Relaxed structures: Ti2PtZn

In Ti2PtZn, every Pt atom was replaced by Ni or Pd. Each began in the structure of Ti2PtZn, and the atoms and the lattice relaxed within its symmetry.

Ti2PtZn (P4/mmm), unstable to distortion according to a learned potential, relaxed in PBEsol (Quantum ESPRESSO):
{"group": "P4/mmm", "cell": {"a": 3.199, "c": 5.902}, "sites": [["Pt", "1b", 0, 0, 0.5], ["Ti", "2h", 0.5, 0.5, 0.2487], ["Zn", "1a", 0, 0, 0]]}

Ti2NiZn (P4/mmm), held on the lattice of Ti2PtZn, relaxed in PBEsol (Quantum ESPRESSO):
{"group": "P4/mmm", "cell": {"a": 3.199, "c": 5.902}, "sites": [["Ni", "1b", 0, 0, 0.5], ["Ti", "2h", 0.5, 0.5, 0.2623], ["Zn", "1a", 0, 0, 0]]}
